Relaxed structures: CdInAlO4

Biaxial strain was applied to CdInAlO4 in the (001) plane. Positive strain is tensile. The atoms and the rest of the lattice relaxed, so that the only stress is the imposed one.

CdInAlO4 (Imma), relaxed in PBE (Quantum ESPRESSO):
{"group": "Imma", "cell": {"a": 6.081, "b": 6.423, "c": 8.963}, "sites": [["Al", "4d", 0.25, 0.25, 0.75], ["Cd", "4e", 0, 0.25, 0.3697], ["In", "4a", 0, 0, 0], ["O", "8h", 0, 0.048, 0.7551], ["O", "8i", 0.2356, 0.25, 0.966]]}

CdInAlO4 (Imma), +1.5% biaxial strain in the (001) plane, relaxed in PBE (Quantum ESPRESSO):
{"group": "Imma", "cell": {"a": 6.172, "b": 6.519, "c": 8.804}, "sites": [["Al", "4c", 0.25, 0.25, 0.25], ["Cd", "4e", 0, 0.25, 0.6299], ["In", "4a", 0, 0, 0], ["O", "8h", 0, 0.0501, 0.2475], ["O", "8i", 0.2317, 0.25, 0.0316]]}

CdInAlO4 (Imma), +3% biaxial strain in the (001) plane, relaxed in PBE (Quantum ESPRESSO):
{"group": "Imma", "cell": {"a": 6.264, "b": 6.615, "c": 8.646}, "sites": [["Al", "4c", 0.25, 0.25, 0.25], ["Cd", "4e", 0, 0.25, 0.6289], ["In", "4a", 0, 0, 0], ["O", "8h", 0, 0.052, 0.2502], ["O", "8i", 0.228, 0.25, 0.0291]]}

CdInAlO4 (Imma), +4.5% biaxial strain in the (001) plane, relaxed in PBE (Quantum ESPRESSO):
{"group": "Imma", "cell": {"a": 6.355, "b": 6.712, "c": 8.488}, "sites": [["Al", "4c", 0.25, 0.25, 0.25], ["Cd", "4e", 0, 0.25, 0.6275], ["In", "4a", 0, 0, 0], ["O", "8h", 0, 0.0537, 0.2531], ["O", "8i", 0.2245, 0.25, 0.0266]]}

CdInAlO4 (Imma), +4.5% biaxial strain in the (001) plane, other dimensions held, relaxed in PBE (Quantum ESPRESSO):
{"group": "Imma", "cell": {"a": 6.355, "b": 6.712, "c": 8.963}, "sites": [["Al", "4c", 0.25, 0.25, 0.25], ["Cd", "4e", 0, 0.25, 0.6244], ["In", "4a", 0, 0, 0], ["O", "8h", 0, 0.0509, 0.2465], ["O", "8i", 0.2283, 0.25, 0.0325]]}
